Relaxed structures: Zr2W2C3

In Zr2W2C3, every W atom was replaced by Ti or Mo. Each began in the structure of Zr2W2C3, and the atoms and the lattice relaxed within its symmetry.

Zr2W2C3 (R-3m), relaxed in r2SCAN+rVV10 (VASP):
{"group": "R-3m", "cell": {"a": 3.155, "c": 30.652}, "sites": [["C", "3a", 0, 0, 0], ["C", "6c", 0, 0, 0.2404], ["W", "6c", 0, 0, 0.1289], ["Zr", "6c", 0, 0, 0.3783]]}

Zr2W2C3 (R-3m), relaxed in HISS (our DFT code):
{"group": "R-3m", "cell": {"a": 3.131, "c": 30.68}, "sites": [["C", "3a", 0, 0, 0], ["C", "6c", 0, 0, 0.2413], ["W", "6c", 0, 0, 0.1284], ["Zr", "6c", 0, 0, 0.3782]]}

Zr2Ti2C3 (R-3m), relaxed in PBEsol (our DFT code):
{"group": "R-3m", "cell": {"a": 3.225, "c": 30.251}, "sites": [["C", "3a", 0, 0, 0], ["C", "6c", 0, 0, 0.2401], ["Ti", "6c", 0, 0, 0.1253], ["Zr", "6c", 0, 0, 0.3768]]}

Zr2Ti2C3 (R-3m), relaxed in HISS (our DFT code):
{"group": "R-3m", "cell": {"a": 3.221, "c": 30.672}, "sites": [["C", "3a", 0, 0, 0], ["C", "6c", 0, 0, 0.2403], ["Ti", "6c", 0, 0, 0.1236], ["Zr", "6c", 0, 0, 0.3761]]}

Zr2Mo2C3 (R-3m), relaxed in PBEsol (our DFT code):
{"group": "R-3m", "cell": {"a": 3.159, "c": 30.191}, "sites": [["C", "3a", 0, 0, 0], ["C", "6c", 0, 0, 0.2395], ["Mo", "6c", 0, 0, 0.1287], ["Zr", "6c", 0, 0, 0.3783]]}

Zr2Mo2C3 (R-3m), relaxed in r2SCAN+rVV10 (VASP):
{"group": "R-3m", "cell": {"a": 3.181, "c": 30.343}, "sites": [["C", "3a", 0, 0, 0], ["C", "6c", 0, 0, 0.2395], ["Mo", "6c", 0, 0, 0.1287], ["Zr", "6c", 0, 0, 0.3782]]}

Zr2Mo2C3 (R-3m), relaxed in HSE06 (our DFT code):
{"group": "R-3m", "cell": {"a": 3.163, "c": 30.282}, "sites": [["C", "3a", 0, 0, 0], ["C", "6c", 0, 0, 0.2397], ["Mo", "6c", 0, 0, 0.1285], ["Zr", "6c", 0, 0, 0.3783]]}

Zr2Mo2C3 (R-3m), relaxed in HISS (our DFT code):
{"group": "R-3m", "cell": {"a": 3.151, "c": 30.283}, "sites": [["C", "3a", 0, 0, 0], ["C", "6c", 0, 0, 0.2399], ["Mo", "6c", 0, 0, 0.1284], ["Zr", "6c", 0, 0, 0.3783]]}
